Relaxed structures: Sr2Rh4Sn3Bi

One point defect at a time was put into Sr2Rh4Sn3Bi: Sr vacancy; Sn-on-Rh antisite (site 2 of 3). The perfect cell has 30 atoms. Its lattice was held, and the atoms relaxed.

A neutral Sr vacancy in Sr2Rh4Sn3Bi (P-4m2), 30-atom cell, relaxed in r2SCAN:
29
Lattice="4.6143 -4.6143 0 4.6143 9.2287 0 0 0 10.6507" pbc="T T T"
Rh 4.614 0 0.026
Rh 2.307 2.307 0.018
Rh 6.91 2.335 0.005
Rh 6.933 6.894 0.005
Sn 2.254 -0.045 1.296
Sn 6.922 4.614 1.344
Sn 2.36 4.659 1.296
Sr 4.624 -2.292 2.566
Sr 4.605 2.292 2.566
Rh 2.367 0.012 3.916
Rh 6.862 -0.012 3.916
Rh 6.922 4.614 3.949
Bi 4.588 4.66 5.246
Bi 4.641 9.183 5.246
Sn 2.307 2.307 5.326
Sn 6.928 2.31 5.3
Sn 6.915 6.919 5.3
Bi 4.614 0 5.391
Rh 4.621 -2.358 6.722
Rh 4.608 2.358 6.722
Rh 4.614 6.922 6.739
Sr 2.288 -0.007 8.096
Sr 2.327 4.621 8.096
Sr 6.922 4.614 8.059
Sn 4.61 -2.302 9.356
Sn 4.618 2.302 9.356
Sn 4.614 6.922 9.386
Rh 4.646 4.599 10.645
Rh 9.197 4.63 10.645

A neutral Sr vacancy in Sr2Rh4Sn3Bi (P-4m2), 30-atom cell, relaxed in PBEsol:
29
Lattice="4.5666 -4.5666 0 4.5666 9.1332 0 0 0 10.6461" pbc="T T T"
Rh 4.567 0 0.04
Rh 2.283 2.283 0.026
Sn 2.22 -0.052 1.306
Sn 2.347 4.619 1.306
Sn 6.85 4.567 1.357
Sr 4.581 -2.263 2.56
Sr 4.553 2.263 2.56
Rh 2.362 0.008 3.906
Rh 6.772 -0.008 3.906
Rh 6.85 4.567 3.941
Bi 4.532 4.615 5.232
Bi 4.601 9.085 5.232
Sn 2.283 2.283 5.319
Sn 6.845 2.29 5.304
Sn 6.854 6.843 5.304
Bi 4.567 0 5.414
Rh 4.582 -2.348 6.731
Rh 4.551 2.348 6.731
Rh 4.567 6.85 6.737
Sr 2.259 -0.007 8.099
Sr 2.307 4.574 8.099
Sr 6.85 4.567 8.056
Sn 4.568 -2.269 9.343
Sn 4.565 2.269 9.343
Sn 4.567 6.85 9.364
Rh 6.838 2.316 10.643
Rh 4.604 4.549 10.629
Rh 9.096 4.584 10.629
Rh 6.862 6.817 10.643

A neutral Sn-on-Rh antisite (site 2 of 3) in Sr2Rh4Sn3Bi (P-4m2), 30-atom cell, relaxed in r2SCAN:
{"group": "C222", "cell": {"a": 6.526, "b": 19.577, "c": 10.651}, "sites": [["Bi", "2d", 0, 0, 0.5], ["Bi", "4h", 0, 0.3319, 0.5], ["Rh", "2a", 0, 0, 0], ["Rh", "4g", 0, 0.1671, 0], ["Rh", "4g", 0, 0.3328, 0], ["Rh", "4k", 0.25, 0.25, 0.6333], ["Rh", "8l", 0.2477, 0.0848, 0.3751], ["Sn", "2b", 0, 0.5, 0], ["Sn", "2c", 0, 0.5, 0.5], ["Sn", "4h", 0, 0.1682, 0.5], ["Sn", "4k", 0.25, 0.25, 0.8796], ["Sn", "8l", 0.2317, 0.0876, 0.1324], ["Sr", "4k", 0.25, 0.25, 0.2425], ["Sr", "8l", 0.2425, 0.4159, 0.7531]]}

A neutral Sn-on-Rh antisite (site 2 of 3) in Sr2Rh4Sn3Bi (P-4m2), 30-atom cell, relaxed in PBEsol:
{"group": "C222", "cell": {"a": 6.458, "b": 19.375, "c": 10.646}, "sites": [["Bi", "2d", 0, 0, 0.5], ["Bi", "4h", 0, 0.3319, 0.5], ["Rh", "2a", 0, 0, 0], ["Rh", "4g", 0, 0.1672, 0], ["Rh", "4g", 0, 0.3331, 0], ["Rh", "4k", 0.25, 0.25, 0.6341], ["Rh", "8l", 0.2482, 0.0847, 0.3741], ["Sn", "2b", 0, 0.5, 0], ["Sn", "2c", 0, 0.5, 0.5], ["Sn", "4h", 0, 0.1681, 0.5], ["Sn", "4k", 0.25, 0.25, 0.8784], ["Sn", "8l", 0.2314, 0.0877, 0.1333], ["Sr", "4k", 0.25, 0.25, 0.2425], ["Sr", "8l", 0.2425, 0.4159, 0.7532]]}
